Relaxed structures: FeCoPd4

Films of FeCoPd4 were cut with (110) or (101) faces. Each has the bulk's composition, and bare surfaces. The in-plane lattice was held at the bulk's, and all atoms relaxed.

FeCoPd4 (P4/mmm), spin-polarized, relaxed in PBEsol (VASP):
{"group": "P4/mmm", "cell": {"a": 2.699, "c": 11.116}, "sites": [["Co", "1d", 0.5, 0.5, 0.5], ["Fe", "1a", 0, 0, 0], ["Pd", "2g", 0, 0, 0.3441], ["Pd", "2h", 0.5, 0.5, 0.1598]]}

The (110) surface of FeCoPd4 (P4/mmm), 7.6 Å film, spin-polarized, relaxed in PBEsol (VASP):
24
Lattice="11.1163 0 0 0 3.8166 0 0 0 18.725" pbc="T T F"
Pd 1.72 0 6.477
Pd 9.396 0 6.477
Pd 3.869 1.908 6.485
Pd 7.247 1.908 6.485
Fe 0 1.908 6.636
Co 5.558 0 6.736
Fe 0 0 8.427
Pd 3.774 0 8.403
Pd 7.342 0 8.403
Pd 1.789 1.908 8.385
Co 5.558 1.908 8.403
Pd 9.327 1.908 8.385
Pd 1.789 0 10.34
Co 5.558 0 10.322
Pd 9.327 0 10.34
Fe 0 1.908 10.298
Pd 3.774 1.908 10.322
Pd 7.342 1.908 10.322
Co 5.558 1.908 11.989
Fe 0 0 12.089
Pd 3.869 0 12.24
Pd 7.247 0 12.24
Pd 1.72 1.908 12.248
Pd 9.396 1.908 12.248

The (101) surface of FeCoPd4 (P4/mmm), 10.5 Å film, spin-polarized, relaxed in r2SCAN (VASP):
24
Lattice="11.6056 0 0 0 2.7282 0 0 0 22.6726" pbc="T T F"
Pd 7.045 0 6.527
Pd 1.276 1.364 6.521
Fe 10.928 0 7.496
Co 5.149 1.364 7.575
Pd 8.862 1.364 8.131
Pd 3.076 0 8.179
Pd 0.792 1.364 9.146
Pd 6.6 0 9.171
Fe 10.278 0 9.934
Co 4.483 1.364 9.994
Pd 2.478 0 10.922
Pd 8.29 1.364 10.931
Pd 0.085 1.364 11.741
Pd 5.898 0 11.751
Fe 9.703 0 12.739
Co 3.893 1.364 12.678
Pd 1.776 0 13.502
Pd 7.583 1.364 13.526
Pd 5.3 0 14.494
Pd 11.119 1.364 14.541
Co 3.227 1.364 15.098
Fe 9.053 0 15.176
Pd 1.331 0 16.145
Pd 7.1 1.364 16.151

The (101) surface of FeCoPd4 (P4/mmm), 10.5 Å film, spin-polarized, relaxed in PBEsol (VASP):
24
Lattice="11.4392 0 0 0 2.6987 0 0 0 22.6726" pbc="T T F"
Pd 6.992 0 6.566
Pd 1.296 1.349 6.559
Fe 10.817 0 7.55
Co 5.085 1.349 7.579
Pd 3.051 0 8.182
Pd 8.769 1.349 8.187
Pd 6.515 0 9.169
Pd 0.811 1.349 9.187
Co 4.436 1.349 9.899
Fe 10.133 0 9.997
Pd 2.519 0 10.947
Pd 8.131 1.349 10.931
Pd 5.737 0 11.726
Pd 0.124 1.349 11.742
Fe 9.562 0 12.675
Co 3.82 1.349 12.774
Pd 1.741 0 13.504
Pd 7.445 1.349 13.486
Pd 5.204 0 14.49
Pd 10.926 1.349 14.485
Fe 8.877 0 15.123
Co 3.17 1.349 15.094
Pd 1.264 0 16.107
Pd 6.959 1.349 16.113
